Relaxed structures: Cd2Zn2S3Se

In Cd2Zn2S3Se, every Cd atom was replaced by Mg, Hg or Pb. Each began in the structure of Cd2Zn2S3Se, and the atoms and the lattice relaxed within its symmetry.

Cd2Zn2S3Se (R3m), relaxed in r2SCAN (our DFT code):
{"group": "R3m", "cell": {"a": 4.021, "c": 39.78}, "sites": [["Cd", "3a", 0, 0, 0.003], ["Cd", "3a", 0, 0, 0.2484], ["S", "3a", 0, 0, 0.0668], ["S", "3a", 0, 0, 0.3119], ["S", "3a", 0, 0, 0.5577], ["Se", "3a", 0, 0, 0.8122], ["Zn", "3a", 0, 0, 0.4993], ["Zn", "3a", 0, 0, 0.7506]]}

Cd2Zn2S3Se (R3m), relaxed in LDA (SIESTA):
{"group": "R3m", "cell": {"a": 3.971, "c": 39.185}, "sites": [["Cd", "3a", 0, 0, 0.7514], ["Cd", "3a", 0, 0, 0.9973], ["S", "3a", 0, 0, 0.4416], ["S", "3a", 0, 0, 0.6879], ["S", "3a", 0, 0, 0.9335], ["Se", "3a", 0, 0, 0.1879], ["Zn", "3a", 0, 0, 0.2502], ["Zn", "3a", 0, 0, 0.5003]]}

Mg2Zn2S3Se (R3m), relaxed in r2SCAN (our DFT code):
{"group": "R3m", "cell": {"a": 3.955, "c": 38.79}, "sites": [["Mg", "3a", 0, 0, 0.0008], ["Mg", "3a", 0, 0, 0.2491], ["S", "3a", 0, 0, 0.0641], ["S", "3a", 0, 0, 0.3123], ["S", "3a", 0, 0, 0.5612], ["Se", "3a", 0, 0, 0.8123], ["Zn", "3a", 0, 0, 0.501], ["Zn", "3a", 0, 0, 0.7492]]}

Hg2Zn2S3Se (R3m), relaxed in r2SCAN (our DFT code):
{"group": "R3m", "cell": {"a": 4.032, "c": 40.037}, "sites": [["Hg", "3a", 0, 0, 0.004], ["Hg", "3a", 0, 0, 0.2486], ["S", "3a", 0, 0, 0.0675], ["S", "3a", 0, 0, 0.3116], ["S", "3a", 0, 0, 0.5567], ["Se", "3a", 0, 0, 0.812], ["Zn", "3a", 0, 0, 0.4989], ["Zn", "3a", 0, 0, 0.7508]]}

Hg2Zn2S3Se (R3m), relaxed in LDA (SIESTA):
{"group": "R3m", "cell": {"a": 3.985, "c": 39.523}, "sites": [["Hg", "3a", 0, 0, 0.0039], ["Hg", "3a", 0, 0, 0.2485], ["S", "3a", 0, 0, 0.0673], ["S", "3a", 0, 0, 0.3118], ["S", "3a", 0, 0, 0.5572], ["Se", "3a", 0, 0, 0.8119], ["Zn", "3a", 0, 0, 0.4991], ["Zn", "3a", 0, 0, 0.7502]]}

Pb2Zn2S3Se (R3m), unstable to distortion according to a learned potential, relaxed in PBEsol (our DFT code):
{"group": "R3m", "cell": {"a": 3.959, "c": 46.362}, "sites": [["Pb", "3a", 0, 0, 0.0093], ["Pb", "3a", 0, 0, 0.2443], ["S", "3a", 0, 0, 0.0774], ["S", "3a", 0, 0, 0.3105], ["S", "3a", 0, 0, 0.5458], ["Se", "3a", 0, 0, 0.8115], ["Zn", "3a", 0, 0, 0.4942], ["Zn", "3a", 0, 0, 0.757]]}

Pb2Zn2S3Se (R3m), unstable to distortion according to a learned potential, relaxed in HSE06 (our DFT code):
{"group": "R3m", "cell": {"a": 4.014, "c": 47.211}, "sites": [["Pb", "3a", 0, 0, 0.0086], ["Pb", "3a", 0, 0, 0.2433], ["S", "3a", 0, 0, 0.0779], ["S", "3a", 0, 0, 0.3111], ["S", "3a", 0, 0, 0.5462], ["Se", "3a", 0, 0, 0.812], ["Zn", "3a", 0, 0, 0.4938], ["Zn", "3a", 0, 0, 0.7571]]}

Mg2Zn2S3Se (R3m), held on the lattice of Cd2Zn2S3Se, relaxed in r2SCAN (our DFT code):
{"group": "R3m", "cell": {"a": 4.021, "c": 39.781}, "sites": [["Mg", "3a", 0, 0, 0.751], ["Mg", "3a", 0, 0, 0.9992], ["S", "3a", 0, 0, 0.4391], ["S", "3a", 0, 0, 0.6878], ["S", "3a", 0, 0, 0.936], ["Se", "3a", 0, 0, 0.1876], ["Zn", "3a", 0, 0, 0.2504], ["Zn", "3a", 0, 0, 0.4989]]}

Mg2Zn2S3Se (R3m), held on the lattice of Cd2Zn2S3Se, relaxed in PBEsol (our DFT code):
{"group": "R3m", "cell": {"a": 3.992, "c": 39.448}, "sites": [["Mg", "3a", 0, 0, 0.7511], ["Mg", "3a", 0, 0, 0.9989], ["S", "3a", 0, 0, 0.4395], ["S", "3a", 0, 0, 0.6878], ["S", "3a", 0, 0, 0.9356], ["Se", "3a", 0, 0, 0.1877], ["Zn", "3a", 0, 0, 0.2504], ["Zn", "3a", 0, 0, 0.499]]}

Mg2Zn2S3Se (R3m), held on the lattice of Cd2Zn2S3Se, relaxed in HSE06 (our DFT code):
{"group": "R3m", "cell": {"a": 4.041, "c": 39.858}, "sites": [["Mg", "3a", 0, 0, 0.7508], ["Mg", "3a", 0, 0, 0.9995], ["S", "3a", 0, 0, 0.4386], ["S", "3a", 0, 0, 0.6878], ["S", "3a", 0, 0, 0.9364], ["Se", "3a", 0, 0, 0.1875], ["Zn", "3a", 0, 0, 0.2507], ["Zn", "3a", 0, 0, 0.4987]]}
